Relaxed structures: MgSc2Au

In MgSc2Au, every Mg atom was replaced by Zn, Ga or Ag. Each began in the structure of MgSc2Au, and the atoms and the lattice relaxed within its symmetry.

MgSc2Au (Fm-3m), relaxed in PBEsol (our DFT code):
{"group": "Fm-3m", "cell": {"a": 6.837}, "sites": [["Au", "4b", 0, 0, 0.5], ["Mg", "4a", 0, 0, 0], ["Sc", "8c", 0.25, 0.25, 0.25]]}

MgSc2Au (Fm-3m), relaxed in LDA (Quantum ESPRESSO):
{"group": "Fm-3m", "cell": {"a": 6.751}, "sites": [["Au", "4b", 0, 0, 0.5], ["Mg", "4a", 0, 0, 0], ["Sc", "8c", 0.25, 0.25, 0.25]]}

MgSc2Au (Fm-3m), relaxed in r2SCAN+SOC (our DFT code):
{"group": "Fm-3m", "cell": {"a": 6.882}, "sites": [["Au", "4b", 0, 0, 0.5], ["Mg", "4a", 0, 0, 0], ["Sc", "8c", 0.25, 0.25, 0.25]]}

MgSc2Au (Fm-3m), relaxed in r2SCAN-L (VASP):
{"group": "Fm-3m", "cell": {"a": 6.896}, "sites": [["Au", "4b", 0, 0, 0.5], ["Mg", "4a", 0, 0, 0], ["Sc", "8c", 0.25, 0.25, 0.25]]}

MgSc2Au (Fm-3m), relaxed in HSE06 (our DFT code):
{"group": "Fm-3m", "cell": {"a": 6.906}, "sites": [["Au", "4b", 0, 0, 0.5], ["Mg", "4a", 0, 0, 0], ["Sc", "8c", 0.25, 0.25, 0.25]]}

ZnSc2Au (Fm-3m), relaxed in r2SCAN (our DFT code):
{"group": "Fm-3m", "cell": {"a": 6.718}, "sites": [["Au", "4b", 0, 0, 0.5], ["Sc", "8c", 0.25, 0.25, 0.25], ["Zn", "4a", 0, 0, 0]]}

ZnSc2Au (Fm-3m), relaxed in PBEsol (our DFT code):
{"group": "Fm-3m", "cell": {"a": 6.664}, "sites": [["Au", "4b", 0, 0, 0.5], ["Sc", "8c", 0.25, 0.25, 0.25], ["Zn", "4a", 0, 0, 0]]}

ZnSc2Au (Fm-3m), relaxed in LDA (Quantum ESPRESSO):
{"group": "Fm-3m", "cell": {"a": 6.58}, "sites": [["Au", "4b", 0, 0, 0.5], ["Sc", "8c", 0.25, 0.25, 0.25], ["Zn", "4a", 0, 0, 0]]}

ZnSc2Au (Fm-3m), relaxed in r2SCAN+SOC (our DFT code):
{"group": "Fm-3m", "cell": {"a": 6.707}, "sites": [["Au", "4b", 0, 0, 0.5], ["Sc", "8c", 0.25, 0.25, 0.25], ["Zn", "4a", 0, 0, 0]]}

ZnSc2Au (Fm-3m), relaxed in r2SCAN-L (VASP):
{"group": "Fm-3m", "cell": {"a": 6.729}, "sites": [["Au", "4b", 0, 0, 0.5], ["Sc", "8c", 0.25, 0.25, 0.25], ["Zn", "4a", 0, 0, 0]]}

ZnSc2Au (Fm-3m), relaxed in HSE06 (our DFT code):
{"group": "Fm-3m", "cell": {"a": 6.747}, "sites": [["Au", "4b", 0, 0, 0.5], ["Sc", "8c", 0.25, 0.25, 0.25], ["Zn", "4a", 0, 0, 0]]}

GaSc2Au (Fm-3m), unstable to distortion according to a learned potential, relaxed in r2SCAN (our DFT code):
{"group": "Fm-3m", "cell": {"a": 6.751}, "sites": [["Au", "4b", 0, 0, 0.5], ["Ga", "4a", 0, 0, 0], ["Sc", "8c", 0.25, 0.25, 0.25]]}

GaSc2Au (Fm-3m), unstable to distortion according to a learned potential, relaxed in PBEsol (our DFT code):
{"group": "Fm-3m", "cell": {"a": 6.696}, "sites": [["Au", "4b", 0, 0, 0.5], ["Ga", "4a", 0, 0, 0], ["Sc", "8c", 0.25, 0.25, 0.25]]}

GaSc2Au (Fm-3m), unstable to distortion according to a learned potential, relaxed in LDA (Quantum ESPRESSO):
{"group": "Fm-3m", "cell": {"a": 6.616}, "sites": [["Au", "4b", 0, 0, 0.5], ["Ga", "4a", 0, 0, 0], ["Sc", "8c", 0.25, 0.25, 0.25]]}

GaSc2Au (Fm-3m), unstable to distortion according to a learned potential, relaxed in r2SCAN+SOC (our DFT code):
{"group": "Fm-3m", "cell": {"a": 6.742}, "sites": [["Au", "4b", 0, 0, 0.5], ["Ga", "4a", 0, 0, 0], ["Sc", "8c", 0.25, 0.25, 0.25]]}

GaSc2Au (Fm-3m), unstable to distortion according to a learned potential, relaxed in r2SCAN-L (VASP):
{"group": "Fm-3m", "cell": {"a": 6.758}, "sites": [["Au", "4b", 0, 0, 0.5], ["Ga", "4a", 0, 0, 0], ["Sc", "8c", 0.25, 0.25, 0.25]]}

GaSc2Au (Fm-3m), unstable to distortion according to a learned potential, relaxed in HSE06 (our DFT code):
{"group": "Fm-3m", "cell": {"a": 6.768}, "sites": [["Au", "4b", 0, 0, 0.5], ["Ga", "4a", 0, 0, 0], ["Sc", "8c", 0.25, 0.25, 0.25]]}

AgSc2Au (Fm-3m), relaxed in r2SCAN (our DFT code):
{"group": "Fm-3m", "cell": {"a": 6.788}, "sites": [["Ag", "4a", 0, 0, 0], ["Au", "4b", 0, 0, 0.5], ["Sc", "8c", 0.25, 0.25, 0.25]]}

AgSc2Au (Fm-3m), relaxed in LDA (Quantum ESPRESSO):
{"group": "Fm-3m", "cell": {"a": 6.65}, "sites": [["Ag", "4a", 0, 0, 0], ["Au", "4b", 0, 0, 0.5], ["Sc", "8c", 0.25, 0.25, 0.25]]}

AgSc2Au (Fm-3m), relaxed in r2SCAN+SOC (our DFT code):
{"group": "Fm-3m", "cell": {"a": 6.777}, "sites": [["Ag", "4a", 0, 0, 0], ["Au", "4b", 0, 0, 0.5], ["Sc", "8c", 0.25, 0.25, 0.25]]}

AgSc2Au (Fm-3m), relaxed in r2SCAN-L (VASP):
{"group": "Fm-3m", "cell": {"a": 6.81}, "sites": [["Ag", "4a", 0, 0, 0], ["Au", "4b", 0, 0, 0.5], ["Sc", "8c", 0.25, 0.25, 0.25]]}

AgSc2Au (Fm-3m), relaxed in HSE06 (our DFT code):
{"group": "Fm-3m", "cell": {"a": 6.81}, "sites": [["Ag", "4a", 0, 0, 0], ["Au", "4b", 0, 0, 0.5], ["Sc", "8c", 0.25, 0.25, 0.25]]}

AgSc2Au (Fm-3m), held on the lattice of MgSc2Au, relaxed in r2SCAN (our DFT code):
{"group": "Fm-3m", "cell": {"a": 6.895}, "sites": [["Ag", "4a", 0, 0, 0], ["Au", "4b", 0, 0, 0.5], ["Sc", "8c", 0.25, 0.25, 0.25]]}

AgSc2Au (Fm-3m), held on the lattice of MgSc2Au, relaxed in PBEsol (our DFT code):
{"group": "Fm-3m", "cell": {"a": 6.837}, "sites": [["Ag", "4a", 0, 0, 0], ["Au", "4b", 0, 0, 0.5], ["Sc", "8c", 0.25, 0.25, 0.25]]}

AgSc2Au (Fm-3m), held on the lattice of MgSc2Au, relaxed in LDA (Quantum ESPRESSO):
{"group": "Fm-3m", "cell": {"a": 6.751}, "sites": [["Ag", "4a", 0, 0, 0], ["Au", "4b", 0, 0, 0.5], ["Sc", "8c", 0.25, 0.25, 0.25]]}

AgSc2Au (Fm-3m), held on the lattice of MgSc2Au, relaxed in r2SCAN+SOC (our DFT code):
{"group": "Fm-3m", "cell": {"a": 6.882}, "sites": [["Ag", "4a", 0, 0, 0], ["Au", "4b", 0, 0, 0.5], ["Sc", "8c", 0.25, 0.25, 0.25]]}

AgSc2Au (Fm-3m), held on the lattice of MgSc2Au, relaxed in r2SCAN-L (VASP):
{"group": "Fm-3m", "cell": {"a": 6.896}, "sites": [["Ag", "4a", 0, 0, 0], ["Au", "4b", 0, 0, 0.5], ["Sc", "8c", 0.25, 0.25, 0.25]]}

AgSc2Au (Fm-3m), held on the lattice of MgSc2Au, relaxed in HSE06 (our DFT code):
{"group": "Fm-3m", "cell": {"a": 6.906}, "sites": [["Ag", "4a", 0, 0, 0], ["Au", "4b", 0, 0, 0.5], ["Sc", "8c", 0.25, 0.25, 0.25]]}
